Crystal record: Sr3CaGe2O8 (Amm2)

This crystal was modelled from Ca2GeO4 (I4/mmm) by replacing 75% of the Ca by Sr in an ordered pattern.

How was it computed?
We optimised the atoms and lattice with plane-wave HSE06 in VASP, keeping the symmetry. For comparison we relaxed it with r2SCAN (VASP) and the machine-learned potential MACE-MPA-0.

Computing times, on virtual CPUs of a shared AMD EPYC server
Method | k-points | One run
HSE06 (VASP) | 3×3×3 | 8.9 min on 16 CPUs
r2SCAN (VASP) | 5×5×5 | 3.2 min on 2 CPUs
MACE-MPA-0 | n/a | under 1 s on 1 CPU
One run is the wall time to compute the 14-atom cell from scratch, at fixed geometry with those k-points, plus any analysis of its bands, orbitals and charges, which differs between methods. Semilocal runs correct the energies, forces and stresses of HSE06 (VASP) for a coarse k-mesh, and a single run's time leaves them out.

The HSE06 k-mesh is coarse, which can put its gap about 0.05 eV off.

Where are the atoms?
Orthorhombic, Amm2 (No. 38), with a = 5.390 Å, b = 5.389 Å, c = 12.206 Å
O 8f (0.253, 0.248, 0.0018), 2a (0, 0, 0.8471), 2b (1/2, 0, 0.3421), 2b (1/2, 0, 0.6543), 2a (0, 0, 0.1545)
Sr 2a (0, 0, 0.6457), 2b (1/2, 0, 0.8540), 2a (0, 0, 0.3545)
Ca 2b (1/2, 0, 0.1396)
Ge 2a (0, 0, 0.0009), 2b (1/2, 0, 0.4999)

Ge has 6 O at 1.87 to 1.93 Å.

What does the calculation predict?
Band gap (eV): HSE06 gives 4.71, r2SCAN gives 3.53
Formation energy (eV/atom): HSE06 gives −2.530, r2SCAN gives −2.711, MACE-MPA-0 gives −2.573
Volume per atom (Å³): HSE06 gives 12.66, r2SCAN gives 12.72, MACE-MPA-0 gives 13.13
Bulk modulus (GPa): MACE-MPA-0 gives 122
Harmonic-mean electron mass (m_e): r2SCAN gives 0.415

In HSE06 the gap is direct in this ordered cell; the valence edge is mainly O p; the conduction edge is mainly Ge s and O s.

What is known of its stability?
At 0 K, MACE-MPA-0 finds no imaginary vibration in a supercell of 56 atoms. Its HSE06 energy of mixing from Ca2GeO4 and Sr2GeO4 in the I4/mmm structure is +8 meV/atom.